Relaxed structures: Sr3In2As4

Films of Sr3In2As4 were cut with (010) or (110) faces. Each has the bulk's composition, and bare surfaces. Indices refer to the conventional cell of the ordered crystal (C2/m). The in-plane lattice was held at the bulk's, and all atoms relaxed.

Sr3In2As4 (C2/m), relaxed in HSE06:
{"group": "C2/m", "cell": {"a": 14.668, "b": 4.372, "c": 11.091, "beta": 129.41}, "sites": [["As", "4i", 0.0923, 0, 0.3675], ["As", "4i", 0.1915, 0.5, 0.1069], ["In", "4i", 0.1956, 0.5, 0.3433], ["Sr", "2a", 0, 0, 0], ["Sr", "4i", 0.1218, 0.5, 0.782]]}

Sr3In2As4 (C2/m), relaxed in r2SCAN:
{"group": "C2/m", "cell": {"a": 14.639, "b": 4.378, "c": 11.015, "beta": 129.13}, "sites": [["As", "4i", 0.0914, 0, 0.3688], ["As", "4i", 0.1909, 0.5, 0.1054], ["In", "4i", 0.1949, 0.5, 0.3433], ["Sr", "2a", 0, 0, 0], ["Sr", "4i", 0.1218, 0.5, 0.7791]]}

The (010) surface of Sr3In2As4 (C2/m), 8.7 Å film, relaxed in HSE06:
36
Lattice="11.3615 -0.0089 0 -1.7032 11.1963 0 0 0 19.5086" pbc="T T F"
As 2.137 0.894 6.376
As 7.521 10.294 6.376
As 6.318 2.855 6.466
As 3.341 8.333 6.466
Sr 4.829 5.594 6.611
Sr 0.775 3.389 6.706
Sr 8.883 7.798 6.706
In 8.396 1.403 6.787
In 1.263 9.784 6.787
Sr 0 0 8.574
Sr 4.126 1.87 8.556
In 7.367 4.019 8.604
As 2.731 4.598 8.622
As 6.928 6.589 8.622
In 2.291 7.168 8.604
Sr 5.532 9.318 8.556
As 9.825 2.891 8.651
As -0.167 8.296 8.651
As 2.099 0.996 10.886
In 8.823 1.566 10.904
As 6.366 2.694 10.857
Sr 4.829 5.594 10.935
As 3.293 8.494 10.857
In 0.835 9.621 10.904
As 7.56 10.192 10.886
Sr 0.703 3.724 10.952
Sr 8.955 7.464 10.952
In 7.795 4.182 12.722
In 1.863 7.006 12.722
Sr 4.054 2.204 12.802
Sr 5.604 8.983 12.802
Sr 0 0 12.897
As 9.873 2.73 13.043
As -0.215 8.457 13.043
As 2.692 4.7 13.133
As 6.967 6.487 13.133

The (010) surface of Sr3In2As4 (C2/m), 8.7 Å film, relaxed in PBEsol:
36
Lattice="11.3682 -0.0001 0 -1.6956 10.7255 0 0 0 19.5086" pbc="T T F"
As 2.083 0.944 6.355
As 7.589 9.781 6.355
As 6.293 2.632 6.493
As 3.38 8.093 6.493
In 8.516 1.39 6.749
Sr 4.836 5.363 6.653
In 1.157 9.335 6.749
Sr 0.807 3.454 6.771
Sr 8.865 7.272 6.771
Sr 0 0 8.522
Sr 4.124 1.645 8.556
As 9.851 2.929 8.636
In 7.285 3.811 8.646
In 2.388 6.915 8.646
As -0.178 7.796 8.636
Sr 5.548 9.08 8.556
As 2.84 4.36 8.713
As 6.833 6.366 8.713
As 1.997 1.003 10.795
As 7.676 9.722 10.795
In 8.92 1.552 10.863
As 6.354 2.433 10.872
As 3.319 8.292 10.872
In 0.753 9.174 10.863
Sr 0.712 3.718 10.952
Sr 4.836 5.363 10.987
Sr 8.961 7.008 10.952
Sr 4.029 1.909 12.738
Sr 5.644 8.816 12.738
In 7.689 3.972 12.76
In 1.984 6.753 12.76
Sr 0 0 12.855
As 9.912 2.731 13.015
As -0.239 7.995 13.015
As 2.753 4.418 13.154
As 6.92 6.307 13.154

The (010) surface of Sr3In2As4 (C2/m), 8.7 Å film, relaxed in r2SCAN:
36
Lattice="11.4084 0.0018 0 -1.6997 11.0746 0 0 0 19.5086" pbc="T T F"
As 2.124 0.909 6.368
As 7.585 10.168 6.368
As 6.345 2.797 6.465
As 3.364 8.28 6.465
Sr 4.854 5.538 6.606
Sr 0.776 3.417 6.706
Sr 8.933 7.659 6.706
In 8.469 1.406 6.764
In 1.24 9.671 6.764
Sr 0 0 8.567
Sr 4.142 1.81 8.554
In 7.383 3.968 8.61
As 2.77 4.542 8.633
As 6.939 6.534 8.633
In 2.326 7.108 8.61
Sr 5.567 9.267 8.554
As 9.877 2.91 8.65
As -0.169 8.166 8.65
As 2.084 0.996 10.876
In 8.88 1.572 10.899
As 6.385 2.63 10.859
Sr 4.854 5.538 10.942
As 3.323 8.446 10.859
In 0.829 9.505 10.899
As 7.624 10.081 10.876
Sr 0.712 3.729 10.955
Sr 8.996 7.348 10.955
In 7.794 4.135 12.745
In 1.915 6.942 12.745
Sr 4.078 2.121 12.803
Sr 5.63 8.956 12.803
Sr 0 0 12.903
As 9.918 2.744 13.043
As -0.209 8.333 13.043
As 2.73 4.629 13.141
As 6.978 6.447 13.141

The (110) surface of Sr3In2As4 (C2/m), 12.1 Å film, relaxed in HSE06:
27
Lattice="7.7056 0.1621 0 -0.8347 8.8406 0 0 0 24.1572" pbc="T T F"
As 0.495 8.623 6.546
Sr 2.227 2.57 6.632
In 6.987 6.697 7.233
As -0.146 4.061 7.718
Sr 6.506 1.069 8.038
As 4.551 6.857 8.393
As 3.85 2.337 9.143
In 5.369 4.456 9.272
Sr 1.885 8.351 9.41
Sr 1.255 3.505 10.583
As 0.133 0.657 10.811
In 5.493 7.535 10.86
As 6.33 5.123 11.78
Sr 5.195 2.035 12.079
As 3.224 7.787 12.377
As 2.551 3.251 13.347
In 4.062 5.376 13.298
Sr 1.429 0.402 13.574
Sr -0.037 4.398 14.747
In 4.186 8.454 14.885
As 6.539 1.732 15.015
As 5.004 6.053 15.764
Sr 3.883 3.001 16.119
As 1.995 8.688 16.439
In 2.567 6.213 16.924
Sr 0.457 1.338 17.525
As 1.353 4.125 17.611

The (110) surface of Sr3In2As4 (C2/m), 12.1 Å film, relaxed in PBEsol:
27
Lattice="7.5402 -0.0003 0 -0.9993 8.6679 0 0 0 24.1572" pbc="T T F"
As 0.328 8.622 6.542
Sr 2.251 2.706 6.721
In 6.653 6.523 7.185
As -0.103 4.141 7.827
Sr 6.34 1.001 8.033
As 4.227 6.584 8.356
As 3.726 2.196 9.23
In 5.248 4.296 9.354
Sr 1.591 8.084 9.385
Sr 1.264 3.552 10.658
As 0.119 0.754 10.761
In 5.158 7.308 10.82
As 6.205 5.006 11.843
Sr 5.043 1.884 12.079
As 2.883 7.43 12.314
In 3.93 5.128 13.337
As 2.427 3.015 13.396
Sr 1.283 0.216 13.499
Sr -0.044 4.352 14.773
In 3.839 8.14 14.803
As 6.361 1.572 14.927
As 4.86 5.852 15.801
Sr 3.747 2.767 16.124
As 1.65 8.295 16.331
In 2.434 5.913 16.972
Sr 0.296 1.063 17.436
As 1.219 3.814 17.615

The (110) surface of Sr3In2As4 (C2/m), 12.1 Å film, relaxed in r2SCAN:
27
Lattice="7.683 0.1057 0 -0.8964 8.8094 0 0 0 24.1572" pbc="T T F"
As 0.427 8.637 6.525
Sr 2.237 2.615 6.63
In 6.902 6.648 7.202
As -0.138 4.092 7.736
Sr 6.474 1.04 8.024
As 4.464 6.786 8.377
As 3.824 2.296 9.154
In 5.345 4.41 9.283
Sr 1.793 8.278 9.391
Sr 1.26 3.525 10.598
As 0.125 0.681 10.791
In 5.405 7.475 10.849
As 6.309 5.088 11.795
Sr 5.165 1.989 12.079
As 3.125 7.699 12.362
In 4.03 5.312 13.308
As 2.522 3.19 13.366
Sr 1.388 0.347 13.56
Sr -0.041 4.403 14.766
In 4.09 8.377 14.874
As 6.507 1.681 15.003
As 4.971 6.001 15.78
Sr 3.857 2.938 16.133
As 1.89 8.59 16.421
In 2.533 6.139 16.955
Sr 0.411 1.256 17.527
As 1.325 4.045 17.633
